Relaxed structures: SnSe

One point defect at a time was put into SnSe: Se vacancy; Sn vacancy. The perfect cell has 32 atoms. Its lattice was held, and the atoms relaxed.

A neutral Se vacancy in SnSe (Pnma), 32-atom cell, relaxed in rVV10:
31
Lattice="-9.0969 0 0 -4.5484 0 -8.5138 0 -11.9166 0" pbc="T T T"
Se -6.653 -10.162 -7.45
Sn -11.083 -7.793 -7.45
Sn -6.333 -7.379 -7.45
Se -9.254 -4.226 -7.45
Se -4.682 -4.241 -7.45
Sn -5.06 -1.467 -7.45
Sn -9.602 -1.448 -7.45
Sn -3.801 -10.37 -5.59
Se -9.055 -7.715 -5.376
Sn -8.539 -10.462 -5.289
Se -4.428 -7.662 -5.312
Sn -11.873 -4.494 -5.343
Sn -7.376 -4.49 -5.308
Se -11.501 -1.676 -5.336
Se -6.962 -1.701 -5.327
Se -2.135 -10.214 -3.253
Sn -6.327 -7.437 -3.159
Sn -1.778 -7.437 -3.226
Se -9.239 -4.226 -3.175
Se -4.691 -4.226 -3.21
Sn -9.622 -1.428 -3.181
Sn -5.073 -1.428 -3.205
Se -6.683 -10.214 -3.133
Sn -3.991 -10.462 -1.096
Se -8.977 -7.662 -1.073
Sn -2.828 -4.49 -1.077
Se -2.413 -1.701 -1.059
Se -4.506 -7.715 -1.009
Sn -7.324 -4.494 -1.042
Se -6.952 -1.676 -1.05
Sn -8.349 -10.37 -0.796

A neutral Sn vacancy in SnSe (Pnma), 32-atom cell, relaxed in rVV10 (doubtful: the cells may differ in a second way, such as a distortion that only some of them made, so their differences needn't come from the stated change):
31
Lattice="-9.0969 0 0 -4.5484 0 -8.5138 0 -11.9166 0" pbc="T T T"
Se -10.336 -10.412 -7.467
Se -5.902 -4.466 -7.472
Se -10.06 -4.443 -7.507
Se -5.864 -10.388 -7.439
Sn -10.221 -7.39 -7.411
Sn -5.466 -7.383 -7.399
Sn -10.478 -1.571 -7.409
Sn -5.734 -1.559 -7.405
Sn -7.883 -10.423 -5.321
Sn -3.3 -10.426 -5.321
Se -8.147 -7.461 -5.321
Se -3.449 -7.36 -5.321
Sn -7.977 -4.463 -5.321
Se -3.404 -1.586 -5.321
Se -7.875 -1.497 -5.321
Se -10.336 -10.412 -3.176
Se -5.864 -10.388 -3.203
Sn -10.221 -7.39 -3.231
Sn -5.466 -7.383 -3.243
Se -5.902 -4.466 -3.17
Sn -10.478 -1.571 -3.234
Sn -5.734 -1.559 -3.238
Se -10.06 -4.443 -3.135
Sn -7.942 -4.466 -1.151
Sn -7.837 -10.421 -1.09
Se -8.099 -7.474 -1.07
Se -3.551 -7.474 -1.059
Se -7.904 -1.502 -1.064
Se -3.356 -1.502 -1.065
Sn -3.288 -10.421 -1.038
Sn -3.394 -4.466 -0.977
